Relaxed structures: YSc2N3

In YSc2N3, one N atom in 12 (site 2 of 4) was replaced by C, O or Se. All runs used one cell of 24 atoms, in which the atoms and the lattice relaxed.

YSc2N3 (Pmmm), relaxed in PBEsol (Quantum ESPRESSO):
{"group": "Pmmm", "cell": {"a": 3.254, "b": 4.616, "c": 9.783}, "sites": [["N", "1d", 0.5, 0, 0.5], ["N", "1e", 0, 0.5, 0], ["N", "2r", 0, 0.5, 0.3446], ["N", "2s", 0.5, 0, 0.1687], ["Sc", "1a", 0, 0, 0], ["Sc", "1h", 0.5, 0.5, 0.5], ["Sc", "2q", 0, 0, 0.3394], ["Y", "2t", 0.5, 0.5, 0.1711]]}

YSc2N3 (Pmmm), relaxed in r2SCAN+rVV10 (VASP):
{"group": "Pmmm", "cell": {"a": 3.278, "b": 4.65, "c": 9.857}, "sites": [["N", "1c", 0, 0, 0.5], ["N", "1f", 0.5, 0.5, 0], ["N", "2q", 0, 0, 0.1686], ["N", "2t", 0.5, 0.5, 0.3442], ["Sc", "1b", 0.5, 0, 0], ["Sc", "1g", 0, 0.5, 0.5], ["Sc", "2s", 0.5, 0, 0.3393], ["Y", "2r", 0, 0.5, 0.1709]]}

C substituting for N (site 2 of 4) in YSc2N3 (Pmmm), 1 in 12, spin-polarized, relaxed in PBEsol (Quantum ESPRESSO):
24
Lattice="-3.2661 4.6072 0 -3.2661 -4.6072 0 3.2661 0 9.8433" pbc="T T T"
N -3.266 -2.304 0.009
Sc -3.272 0 0.03
Sc 0.006 0 0.03
N -3.266 2.304 0.009
Y -1.633 -2.3 1.688
N -4.899 0 1.668
N -1.633 0 1.691
Y -1.633 2.3 1.688
Sc -3.264 0 3.339
Sc -0.002 0 3.339
N -3.266 -2.304 3.389
N -3.266 2.304 3.389
Sc -1.633 -2.309 4.917
N -4.899 0 4.9
N -1.633 0 4.913
Sc -1.633 2.309 4.917
N 0 -2.304 6.442
N 0 2.304 6.442
Sc -3.263 0 6.469
Sc -0.003 0 6.469
Y -1.633 -2.275 8.159
N -1.633 0 8.187
C 1.633 0 8.188
Y -1.633 2.275 8.159

C substituting for N (site 2 of 4) in YSc2N3 (Pmmm), 1 in 12, spin-polarized, relaxed in r2SCAN+rVV10 (VASP):
24
Lattice="-3.2958 4.6353 0 -3.2958 -4.6353 0 3.2958 0 9.9186" pbc="T T T"
N -3.296 -2.318 0.006
Sc -6.574 0 0.036
Sc -3.313 0 0.036
N -3.296 2.318 0.006
Y -1.648 -2.311 1.701
N -4.944 0 1.676
N -1.648 0 1.705
Y -1.648 2.311 1.701
N -3.296 -2.318 3.412
Sc -3.293 0 3.364
Sc -0.003 0 3.364
N -3.296 2.318 3.412
N -4.944 0 4.934
N -1.648 0 4.949
Sc -1.648 -2.328 4.953
Sc -1.648 2.328 4.953
N 0 -2.318 6.498
Sc -3.281 0 6.518
Sc -0.015 0 6.518
N 0 2.318 6.498
Y -1.648 -2.289 8.224
N -1.648 0 8.247
Y -1.648 2.289 8.224
C 1.648 0 8.251

O substituting for N (site 2 of 4) in YSc2N3 (Pmmm), 1 in 12, relaxed in PBEsol (Quantum ESPRESSO):
24
Lattice="-3.2533 4.5969 0 -3.2533 -4.5969 0 3.2533 0 9.7902" pbc="T T T"
Sc -6.469 0 0.052
Sc -3.291 0 0.052
N -4.88 0 1.615
N -1.627 0 1.622
Y -1.627 -2.29 1.686
Y -1.627 2.29 1.686
Sc -3.252 0 3.323
Sc -0.002 0 3.323
N -3.253 -2.298 3.376
N -3.253 2.298 3.376
Sc -1.627 -2.313 4.891
N -1.627 0 4.906
N 1.627 0 4.908
Sc -1.627 2.313 4.891
N 0 -2.298 6.43
Sc -3.215 0 6.427
Sc -0.038 0 6.427
N 0 2.298 6.43
Y -1.627 -2.295 8.117
N -1.627 0 8.132
O 1.627 0 8.133
Y -1.627 2.295 8.117
N 0 -2.298 9.782
N 0 2.298 9.782

O substituting for N (site 2 of 4) in YSc2N3 (Pmmm), 1 in 12, relaxed in r2SCAN+rVV10 (VASP):
24
Lattice="-3.2769 4.6295 0 -3.2769 -4.6295 0 3.2769 0 9.8595" pbc="T T T"
Sc -6.516 0 0.053
Sc -3.315 0 0.053
N -4.915 0 1.628
N -1.638 0 1.631
Y -1.638 -2.305 1.695
Y -1.638 2.305 1.695
Sc -3.276 0 3.346
Sc -0.001 0 3.346
N -3.277 -2.315 3.396
N -3.277 2.315 3.396
Sc -1.638 -2.329 4.926
N -1.638 0 4.941
N 1.638 0 4.944
Sc -1.638 2.329 4.926
N 0 -2.315 6.48
Sc -3.239 0 6.473
Sc -0.038 0 6.473
N 0 2.315 6.48
Y -1.638 -2.309 8.175
N -1.638 0 8.191
O 1.638 0 8.191
Y -1.638 2.309 8.175
N 0 -2.315 9.85
N 0 2.315 9.85

Se substituting for N (site 2 of 4) in YSc2N3 (Pmmm), 1 in 12, relaxed in PBEsol (Quantum ESPRESSO):
24
Lattice="-3.2798 4.741 0 -3.2798 -4.741 0 3.2798 0 9.9615" pbc="T T T"
N -3.28 -2.37 0.038
N -3.28 2.37 0.038
Sc -6.473 0 0.2
Sc -3.366 0 0.2
Y -1.64 -2.344 1.727
N -4.92 0 1.723
N -1.64 0 1.73
Y -1.64 2.344 1.727
N -3.28 -2.37 3.427
Sc -3.278 0 3.356
Sc -0.002 0 3.356
N -3.28 2.37 3.427
N -4.92 0 4.939
N -1.64 0 4.928
Sc -1.64 -2.401 4.955
Sc -1.64 2.401 4.955
Sc -3.217 0 6.38
Sc -0.063 0 6.38
N 0 -2.37 6.494
N 0 2.37 6.494
Y -1.64 -2.166 8.259
N -1.64 0 8.344
Se 1.64 0 8.283
Y -1.64 2.166 8.259

Se substituting for N (site 2 of 4) in YSc2N3 (Pmmm), 1 in 12, relaxed in r2SCAN+rVV10 (VASP):
24
Lattice="-3.3057 4.7755 0 -3.3057 -4.7755 0 3.3057 0 10.0344" pbc="T T T"
N -3.306 -2.388 0.042
N -3.306 2.388 0.042
Sc -6.53 0 0.207
Sc -3.387 0 0.207
Y -1.653 -2.361 1.741
N -4.959 0 1.729
N -1.653 0 1.737
Y -1.653 2.361 1.741
N -3.306 -2.388 3.449
Sc -3.303 0 3.385
Sc -0.002 0 3.385
N -3.306 2.388 3.449
Sc -1.653 -2.424 4.993
N -4.959 0 4.971
N -1.653 0 4.964
Sc -1.653 2.424 4.993
Sc -3.235 0 6.432
Sc -0.071 0 6.432
N 0 -2.388 6.544
N 0 2.388 6.544
Y -1.653 -2.18 8.323
Se 1.653 0 8.343
Y -1.653 2.18 8.323
N -1.653 0 8.367
